RhLi7 (Fm-3m)

RhLi7 was derived from RhPd7 (Fm-3m) by replacing Pd by Li.

The geometry is from PBEsol (VASP, 520 eV cutoff) under symmetry constraints. Single-point runs followed with the hybrid HSE06 (VASP). Values from the machine-learned potential MACE-MPA-0 follow a separate relaxation.

Computing times, on virtual CPUs of a shared Intel Xeon server
Method | k-points | One run
PBEsol (VASP) | 9×9×9 | not given
HSE06 (VASP) | 8×8×8 | not given
RPA@r2SCAN (VASP) | n/a | not given
MACE-MPA-0 | n/a | under 1 s on 1 CPU
PBEsol+DMFT (w2dynamics) | 12×12×12 | 6.2 min on 8 CPUs
One run is the wall time to compute the 8-atom cell from scratch, at fixed geometry with those k-points, plus any analysis of its bands, orbitals and charges, which differs between methods. HSE06 (VASP) takes its exact exchange from every second k-point along each axis. The RPA's time for a cell covers about twenty starts of its program, on the primitive cell and several k-meshes, which count as one run. DMFT's k-points and times are for primitive cells, which can have fewer atoms, and one run covers its bands and all the iterations of its loop.

HSE06 tends to make a metal's bands too wide and its moments too large, so a GGA is often nearer to measurement. The density of states is a broadened average over interpolated bands, and can be 20% or more from the value at the Fermi level itself.

The crystal is cubic (Fm-3m). Its primitive cell in extended XYZ format, in Å:
8
Lattice="0 3.9296 3.9296 3.9296 0 3.9296 3.9296 3.9296 0" pbc="T T T"
Rh 0 0 0
Li 3.93 3.93 3.93
Li 0 1.965 1.965
Li 1.965 3.93 1.965
Li 3.93 1.965 1.965
Li 1.965 0 1.965
Li 1.965 1.965 3.93
Li 1.965 1.965 0

Property | Method and value
Formation energy (eV/atom) | PBEsol gives 0.013, MACE-MPA-0 gives −0.030
Volume per atom (Å³) | PBEsol gives 15.17, MACE-MPA-0 gives 15.81
Bulk modulus (GPa) | PBEsol gives 29, MACE-MPA-0 gives 28
Density of states at E_F (states/eV per atom) | PBEsol gives 0.40, HSE06 gives 0.29
Shear modulus (GPa) | PBEsol gives 11, MACE-MPA-0 gives 10
Debye temperature from elasticity (K) | PBEsol gives 312, MACE-MPA-0 gives 292
Highest phonon at Γ (cm⁻¹) | PBEsol gives 479, MACE-MPA-0 gives 416

It has no band gap in PBEsol, and the states at the Fermi level are mainly Rh d and Li p. It has none in HSE06 either. In GPAW, PBEsol gives a volume per atom of 15.51 Å³. Dynamical mean-field theory (PBEsol+DMFT in w2dynamics; U = 4.5 eV and J = 0.67 eV on Rh d) describes the paramagnet at 600 K. Such results depend on U and J. The paramagnet is a Fermi liquid. It has a mass enhancement of 1.0 and no large unscreened d moment.

At 0 K, PBEsol finds no imaginary vibration at the zone centre. The RPA's numerical error is about 5 meV per atom in a crystal with a clear gap and 15 in one without, or at times three times that, so it doesn't resolve smaller differences. In RPA@r2SCAN (VASP), at the PBEsol geometry and so with some strain energy, this crystal's formation energy from the elements is 0.013 eV/atom.